Computed properties of Cu3Pb3Se5Te (P3m1)

Cu3Pb3Se5Te was built from Sn3Ge3Se5Te (P3m1; itself made from GeSe by substitution) by replacing Ge by Pb, then replacing Sn by Cu.

Method
We optimised the atoms and lattice with plane-wave r2SCAN in VASP, keeping the symmetry. We then ran the hybrid HSE06 (VASP) on the result. For comparison we relaxed it with PBEsol (VASP) and the machine-learned potential SevenNet-l3i5.

Computing times, on virtual CPUs of a shared Intel Xeon server
Method | k-points | One run
r2SCAN (VASP) | 9×9×2 | not given
r2SCAN (GPAW) | 9×9×2 | 3.7 min on 8 CPUs
PBEsol (VASP) | 9×9×2 | not given
MS0 (VASP) | 9×9×2 | not given
HSE06 (VASP) | 8×8×2 | not given
SevenNet-l3i5 | n/a | under 1 s on 1 CPU
PBEsol+DMFT (w2dynamics) | 10×10×2 | not given
One run is the wall time to compute the 12-atom cell from scratch, at fixed geometry with those k-points, plus any analysis of its bands, orbitals and charges, which differs between methods. HSE06 (VASP) takes its exact exchange from every second k-point along each axis. DMFT's k-points and times are for primitive cells, which can have fewer atoms, and one run covers its bands and all the iterations of its loop.

A machine-learned potential finds that this structure, once disturbed, distorts and gains at least 29 meV per atom. HSE06 tends to make a metal's bands too wide and its moments too large, so a GGA is often nearer to measurement. The density of states is a broadened average over interpolated bands, and can be 20% or more from the value at the Fermi level itself.

Properties
Property | Method and value
Formation energy (eV/atom) | r2SCAN gives −0.256, PBEsol gives −0.193, SevenNet-l3i5 gives −0.214
Volume per atom (Å³) | r2SCAN gives 23.06, PBEsol gives 22.12, SevenNet-l3i5 gives 23.75
Density of states within 0.4 eV of E_F (states/eV per atom) | r2SCAN gives 0.57, HSE06 gives 0.43, PBEsol gives 0.55

It has no band gap in r2SCAN, and the states at the Fermi level are mainly Se p and Cu d. It has none in HSE06 either. Dynamical mean-field theory (PBEsol+DMFT in w2dynamics; U = 9.4 eV and J = 0.98 eV on Cu d; a static U of 3 eV on Se p and 2 eV on Te p) describes the paramagnet at 600 K. Such results depend on U and J, and some true Mott insulators stay metals. The paramagnet is a Fermi liquid. It has a mass enhancement of 1.0 and no large unscreened d moment.

Stability
At 0 K, SevenNet-l3i5 finds it unstable, with imaginary vibration at the zone centre (down to 47i cm⁻¹).

Structure
The crystal is trigonal (P3m1). Its primitive cell in POSCAR format:
Cu3Pb3Se5Te
1.0
3.9971 0 0
-1.9986 3.4616 0
0 0 19.9969
Pb Se Cu Te
3 5 3 1
Direct
0.3333 0.6667 0.1631
0.3333 0.6667 0.6478
0.6667 0.3333 0.8433
0.6667 0.3333 0.0727
0.3333 0.6667 0.418
0.6667 0.3333 0.5507
0 0 0.7458
0.3333 0.6667 0.9394
0 0 0.9995
0.6667 0.3333 0.35
0 0 0.49
0 0 0.2797